Relaxed structures: Mg4IrRhSn2

In Mg4IrRhSn2, one Rh atom in 4 was replaced by Co or Ni. All runs used one cell of 32 atoms, in which the atoms and the lattice relaxed.

Mg4IrRhSn2 (P-6m2), relaxed in r2SCAN+rVV10:
{"group": "P-6m2", "cell": {"a": 4.529, "c": 8.557}, "sites": [["Ir", "1d", "1/3", "2/3", 0.5], ["Mg", "2g", 0, 0, 0.3268], ["Mg", "2h", "1/3", "2/3", 0.1737], ["Rh", "1a", 0, 0, 0], ["Sn", "1e", "2/3", "1/3", 0], ["Sn", "1f", "2/3", "1/3", 0.5]]}

Mg4IrRhSn2 (P-6m2), relaxed in HSEsol:
{"group": "P-6m2", "cell": {"a": 4.499, "c": 8.521}, "sites": [["Ir", "1d", "1/3", "2/3", 0.5], ["Mg", "2g", 0, 0, 0.3265], ["Mg", "2h", "1/3", "2/3", 0.1737], ["Rh", "1a", 0, 0, 0], ["Sn", "1e", "2/3", "1/3", 0], ["Sn", "1f", "2/3", "1/3", 0.5]]}

Mg4IrRhSn2 (P-6m2), relaxed in HSE06:
{"group": "P-6m2", "cell": {"a": 4.53, "c": 8.576}, "sites": [["Ir", "1f", "2/3", "1/3", 0.5], ["Mg", "2g", 0, 0, 0.3264], ["Mg", "2i", "2/3", "1/3", 0.174], ["Rh", "1a", 0, 0, 0], ["Sn", "1c", "1/3", "2/3", 0], ["Sn", "1d", "1/3", "2/3", 0.5]]}

Co substituting for Rh in Mg4IrRhSn2 (P-6m2), 1 in 4, relaxed in r2SCAN:
{"group": "P-6m2", "cell": {"a": 9.045, "c": 8.597}, "sites": [["Co", "1e", "2/3", "1/3", 0], ["Ir", "1d", "1/3", "2/3", 0.5], ["Ir", "3k", 0.3332, 0.1666, 0.5], ["Mg", "2h", "1/3", "2/3", 0.1704], ["Mg", "2i", "2/3", "1/3", 0.3239], ["Mg", "6n", 0.1675, 0.3349, 0.3276], ["Mg", "6n", 0.3315, 0.1657, 0.1745], ["Rh", "3j", 0.1677, 0.3354, 0], ["Sn", "1a", 0, 0, 0], ["Sn", "1b", 0, 0, 0.5], ["Sn", "3j", 0.5057, 0.0114, 0], ["Sn", "3k", 0.5004, 0.0008, 0.5]]}

Co substituting for Rh in Mg4IrRhSn2 (P-6m2), 1 in 4, relaxed in PBEsol:
{"group": "P-6m2", "cell": {"a": 9.026, "c": 8.543}, "sites": [["Co", "1c", "1/3", "2/3", 0], ["Ir", "1b", 0, 0, 0.5], ["Ir", "3k", 0.5001, 0.0001, 0.5], ["Mg", "2g", 0, 0, 0.1709], ["Mg", "2h", "1/3", "2/3", 0.3229], ["Mg", "6n", 0.3318, 0.1659, 0.3266], ["Mg", "6n", 0.501, 0.0019, 0.1749], ["Rh", "3j", 0.3312, 0.1656, 0], ["Sn", "1e", "2/3", "1/3", 0], ["Sn", "1f", "2/3", "1/3", 0.5], ["Sn", "3j", 0.1722, 0.3445, 0], ["Sn", "3k", 0.1671, 0.3341, 0.5]]}

Co substituting for Rh in Mg4IrRhSn2 (P-6m2), 1 in 4, relaxed in r2SCAN+rVV10:
{"group": "P-6m2", "cell": {"a": 9.026, "c": 8.558}, "sites": [["Co", "1c", "1/3", "2/3", 0], ["Ir", "1b", 0, 0, 0.5], ["Ir", "3k", 0.5001, 0.0002, 0.5], ["Mg", "2g", 0, 0, 0.1705], ["Mg", "2h", "1/3", "2/3", 0.3236], ["Mg", "6n", 0.3318, 0.1659, 0.3274], ["Mg", "6n", 0.5009, 0.0018, 0.1746], ["Rh", "3j", 0.3312, 0.1656, 0], ["Sn", "1e", "2/3", "1/3", 0], ["Sn", "1f", "2/3", "1/3", 0.5], ["Sn", "3j", 0.1724, 0.3448, 0], ["Sn", "3k", 0.1671, 0.3342, 0.5]]}

Co substituting for Rh in Mg4IrRhSn2 (P-6m2), 1 in 4, relaxed in HSEsol:
{"group": "P-6m2", "cell": {"a": 8.963, "c": 8.523}, "sites": [["Co", "1c", "1/3", "2/3", 0], ["Ir", "1b", 0, 0, 0.5], ["Ir", "3k", 0.5001, 0.0002, 0.5], ["Mg", "2g", 0, 0, 0.1704], ["Mg", "2h", "1/3", "2/3", 0.3225], ["Mg", "6n", 0.3316, 0.1658, 0.327], ["Mg", "6n", 0.501, 0.002, 0.1746], ["Rh", "3j", 0.3311, 0.1656, 0], ["Sn", "1e", "2/3", "1/3", 0], ["Sn", "1f", "2/3", "1/3", 0.5], ["Sn", "3j", 0.1728, 0.3456, 0], ["Sn", "3k", 0.1671, 0.3342, 0.5]]}

Co substituting for Rh in Mg4IrRhSn2 (P-6m2), 1 in 4, relaxed in HSE06:
{"group": "P-6m2", "cell": {"a": 9.025, "c": 8.58}, "sites": [["Co", "1c", "1/3", "2/3", 0], ["Ir", "1b", 0, 0, 0.5], ["Ir", "3k", 0.5001, 0.0002, 0.5], ["Mg", "2g", 0, 0, 0.1706], ["Mg", "2h", "1/3", "2/3", 0.3226], ["Mg", "6n", 0.3316, 0.1658, 0.327], ["Mg", "6n", 0.501, 0.002, 0.1749], ["Rh", "3j", 0.3312, 0.1656, 0], ["Sn", "1e", "2/3", "1/3", 0], ["Sn", "1f", "2/3", "1/3", 0.5], ["Sn", "3j", 0.1727, 0.3454, 0], ["Sn", "3k", 0.1671, 0.3342, 0.5]]}

Ni substituting for Rh in Mg4IrRhSn2 (P-6m2), 1 in 4, relaxed in r2SCAN:
{"group": "P-6m2", "cell": {"a": 9.047, "c": 8.603}, "sites": [["Ir", "1b", 0, 0, 0.5], ["Ir", "3k", 0.0002, 0.5001, 0.5], ["Mg", "2g", 0, 0, 0.1718], ["Mg", "2h", "1/3", "2/3", 0.327], ["Mg", "6n", 0.3313, 0.1656, 0.3284], ["Mg", "6n", 0.5015, 0.003, 0.1753], ["Ni", "1c", "1/3", "2/3", 0], ["Rh", "3j", 0.3321, 0.166, 0], ["Sn", "1e", "2/3", "1/3", 0], ["Sn", "1f", "2/3", "1/3", 0.5], ["Sn", "3j", 0.1708, 0.3415, 0], ["Sn", "3k", 0.1668, 0.3336, 0.5]]}

Ni substituting for Rh in Mg4IrRhSn2 (P-6m2), 1 in 4, relaxed in PBEsol:
{"group": "P-6m2", "cell": {"a": 9.028, "c": 8.549}, "sites": [["Ir", "1b", 0, 0, 0.5], ["Ir", "3k", 0.0002, 0.5001, 0.5], ["Mg", "2g", 0, 0, 0.1722], ["Mg", "2h", "1/3", "2/3", 0.3257], ["Mg", "6n", 0.3312, 0.1656, 0.3275], ["Mg", "6n", 0.5016, 0.0032, 0.1757], ["Ni", "1c", "1/3", "2/3", 0], ["Rh", "3j", 0.332, 0.166, 0], ["Sn", "1e", "2/3", "1/3", 0], ["Sn", "1f", "2/3", "1/3", 0.5], ["Sn", "3j", 0.1708, 0.3416, 0], ["Sn", "3k", 0.1668, 0.3336, 0.5]]}

Ni substituting for Rh in Mg4IrRhSn2 (P-6m2), 1 in 4, relaxed in r2SCAN+rVV10:
{"group": "P-6m2", "cell": {"a": 9.028, "c": 8.564}, "sites": [["Ir", "1b", 0, 0, 0.5], ["Ir", "3k", 0.0002, 0.5001, 0.5], ["Mg", "2g", 0, 0, 0.1719], ["Mg", "2h", "1/3", "2/3", 0.3266], ["Mg", "6n", 0.3313, 0.1657, 0.3281], ["Mg", "6n", 0.5015, 0.0029, 0.1754], ["Ni", "1c", "1/3", "2/3", 0], ["Rh", "3j", 0.332, 0.166, 0], ["Sn", "1e", "2/3", "1/3", 0], ["Sn", "1f", "2/3", "1/3", 0.5], ["Sn", "3j", 0.1708, 0.3417, 0], ["Sn", "3k", 0.1668, 0.3336, 0.5]]}

Ni substituting for Rh in Mg4IrRhSn2 (P-6m2), 1 in 4, relaxed in HSEsol:
{"group": "P-6m2", "cell": {"a": 8.969, "c": 8.531}, "sites": [["Ir", "1b", 0, 0, 0.5], ["Ir", "3k", 0.0003, 0.5001, 0.5], ["Mg", "2g", 0, 0, 0.1719], ["Mg", "2h", "1/3", "2/3", 0.3265], ["Mg", "6n", 0.3311, 0.1656, 0.3279], ["Mg", "6n", 0.5016, 0.0032, 0.1754], ["Ni", "1c", "1/3", "2/3", 0], ["Rh", "3j", 0.3322, 0.1661, 0], ["Sn", "1e", "2/3", "1/3", 0], ["Sn", "1f", "2/3", "1/3", 0.5], ["Sn", "3j", 0.1706, 0.3412, 0], ["Sn", "3k", 0.1668, 0.3335, 0.5]]}

Ni substituting for Rh in Mg4IrRhSn2 (P-6m2), 1 in 4, relaxed in HSE06:
{"group": "P-6m2", "cell": {"a": 9.03, "c": 8.59}, "sites": [["Ir", "1b", 0, 0, 0.5], ["Ir", "3k", 0.0003, 0.5001, 0.5], ["Mg", "2g", 0, 0, 0.1723], ["Mg", "2h", "1/3", "2/3", 0.3267], ["Mg", "6n", 0.3311, 0.1656, 0.3278], ["Mg", "6n", 0.5016, 0.0032, 0.1757], ["Ni", "1c", "1/3", "2/3", 0], ["Rh", "3j", 0.3323, 0.1662, 0], ["Sn", "1e", "2/3", "1/3", 0], ["Sn", "1f", "2/3", "1/3", 0.5], ["Sn", "3j", 0.1704, 0.3408, 0], ["Sn", "3k", 0.1668, 0.3335, 0.5]]}
